Computed properties of Si4GeSn3 (Cm)

The starting structure is that of Si (Fd-3m), with 1/8 of the Si replaced by Ge and 3/8 of the Si replaced by Sn in one ordered arrangement.

We optimised the atoms and lattice with plane-wave PBEsol, keeping the symmetry. We then ran the hybrid HSE06 on the result. For comparison we relaxed it with the machine-learned potential PET-OMat-S and r2SCAN.

Computing times, on virtual CPUs of a shared Intel Xeon (Granite Rapids) server
Method | k-points | One run
PBEsol | 9×9×5 | 4.3 min on 2 CPUs
r2SCAN | 9×9×5 | 3.1 min on 2 CPUs
HSE06 | 5×5×3 | 4.8 min on 4 CPUs
PET-OMat-S | n/a | under 1 s on 1 CPU
One run is the wall time to compute the 8-atom cell from scratch, at fixed geometry with those k-points, plus any analysis of its bands, orbitals and charges, which differs between methods.

Monoclinic, Cm (No. 8), with a = 13.790 Å, b = 4.144 Å, c = 7.191 Å, β = 99.6°
Si 2a (0.1897, 0, 0.074), 2a (0.1317, 0, 0.359), 2a (0.8827, 0, 0.641), 2a (0.4275, 0, 0.812)
Ge 2a (0.3666, 0, 0.110)
Sn 2a (0.6931, 0, 0.554), 2a (0.6179, 0, 0.890), 2a (0.9407, 0, 0.311)

Method | Band gap (eV) | Formation energy (eV/atom) | Volume per atom (Å³) | Bulk modulus (GPa)
PBEsol | 0.00 | 0.104 | 25.32 | n/a
HSE06 | 0.62 | n/a | n/a | n/a
PET-OMat-S | n/a | 0.116 | 26.18 | 56
r2SCAN | 0.28 | 0.113 | 25.55 | n/a

It has no band gap in PBEsol.

At 0 K, PET-OMat-S finds no imaginary vibration in a supercell of 64 atoms. In PBEsol it is unstable against its elements.